Relaxed structures: NaLiNb2Te4

In NaLiNb2Te4, a fraction x of the Nb atoms was replaced by Ta. Every composition used one cell of 16 atoms with 4 of these sites, and the atoms and the lattice relaxed.

NaLiNb2Te4 (C2/m), relaxed in r2SCAN (VASP):
{"group": "C2/m", "cell": {"a": 6.593, "b": 3.807, "c": 15.393, "beta": 90.01}, "sites": [["Li", "2c", 0, 0, 0.5], ["Na", "2a", 0, 0, 0], ["Nb", "4i", 0, 0, 0.262], ["Te", "4i", 0.1666, 0.5, 0.6232], ["Te", "4i", 0.1667, 0.5, 0.8526]]}

NaLiNb2Te4 (C2/m), relaxed in PBEsol (VASP):
{"group": "C2/m", "cell": {"a": 6.47, "b": 3.736, "c": 15.454, "beta": 90.0}, "sites": [["Li", "2c", 0, 0, 0.5], ["Na", "2a", 0, 0, 0], ["Nb", "4i", 0, 0, 0.2633], ["Te", "4i", 0.1666, 0.5, 0.1491], ["Te", "4i", 0.1667, 0.5, 0.3778]]}

Na2Li2TaNb3Te8 (Cm), relaxed in PBEsol (VASP):
{"group": "Cm", "cell": {"a": 31.59, "b": 3.734, "c": 6.466, "beta": 101.81}, "sites": [["Li", "2a", 0.25, 0.5, 0.7496], ["Li", "2a", 0.25, 0, 0.2504], ["Na", "2a", 0, 0.5, 0.4999], ["Na", "2a", 0.5, 0.5, 0.0001], ["Nb", "2a", 0.1316, 0.5, 0.6303], ["Nb", "2a", 0.3683, 0.5, 0.8684], ["Nb", "2a", 0.3684, 0, 0.3684], ["Ta", "2a", 0.1317, 0, 0.133], ["Te", "2a", 0.0745, 0, 0.4076], ["Te", "2a", 0.0748, 0.5, 0.9083], ["Te", "2a", 0.1887, 0.5, 0.0223], ["Te", "2a", 0.189, 0, 0.5221], ["Te", "2a", 0.3111, 0, 0.9778], ["Te", "2a", 0.3111, 0.5, 0.4777], ["Te", "2a", 0.4254, 0, 0.0921], ["Te", "2a", 0.4254, 0.5, 0.5921]]}

NaLiTaNbTe4 (C2/m), relaxed in PBEsol (VASP):
{"group": "C2/m", "cell": {"a": 31.604, "b": 3.732, "c": 6.462, "beta": 101.8}, "sites": [["Li", "4i", 0.2499, 0.5, 0.7491], ["Na", "2a", 0, 0, 0], ["Na", "2d", 0, 0.5, 0.5], ["Nb", "4i", 0.1316, 0.5, 0.6303], ["Ta", "4i", 0.1316, 0, 0.133], ["Te", "4i", 0.0744, 0, 0.4076], ["Te", "4i", 0.0747, 0.5, 0.9083], ["Te", "4i", 0.1887, 0.5, 0.0223], ["Te", "4i", 0.189, 0, 0.5221]]}

Na2Li2Ta3NbTe8 (Cm), relaxed in PBEsol (VASP):
{"group": "Cm", "cell": {"a": 31.632, "b": 3.729, "c": 6.456, "beta": 101.77}, "sites": [["Li", "2a", 0.25, 0.5, 0.7496], ["Li", "2a", 0.25, 0, 0.2505], ["Na", "2a", 0, 0, 0.0001], ["Na", "2a", 0, 0.5, 0.4999], ["Nb", "2a", 0.1316, 0.5, 0.6302], ["Ta", "2a", 0.1316, 0, 0.133], ["Ta", "2a", 0.3684, 0.5, 0.8685], ["Ta", "2a", 0.3684, 0, 0.3684], ["Te", "2a", 0.0744, 0, 0.4076], ["Te", "2a", 0.0747, 0.5, 0.9082], ["Te", "2a", 0.1886, 0.5, 0.0222], ["Te", "2a", 0.1889, 0, 0.522], ["Te", "2a", 0.3112, 0, 0.9779], ["Te", "2a", 0.3112, 0.5, 0.4779], ["Te", "2a", 0.4254, 0.5, 0.592], ["Te", "2a", 0.4254, 0, 0.092]]}

NaLiTa2Te4 (C2/m), relaxed in r2SCAN (VASP):
{"group": "C2/m", "cell": {"a": 6.56, "b": 3.789, "c": 15.421, "beta": 90.0}, "sites": [["Li", "2c", 0, 0, 0.5], ["Na", "2a", 0, 0, 0], ["Ta", "4i", 0, 0, 0.7381], ["Te", "4i", 0.1666, 0.5, 0.6237], ["Te", "4i", 0.1666, 0.5, 0.8524]]}

NaLiTa2Te4 (C2/m), relaxed in PBEsol (VASP):
{"group": "C2/m", "cell": {"a": 6.45, "b": 3.726, "c": 15.497, "beta": 90.01}, "sites": [["Li", "2c", 0, 0, 0.5], ["Na", "2a", 0, 0, 0], ["Ta", "4i", 0, 0, 0.2632], ["Te", "4i", 0.1666, 0.5, 0.1492], ["Te", "4i", 0.1667, 0.5, 0.3775]]}
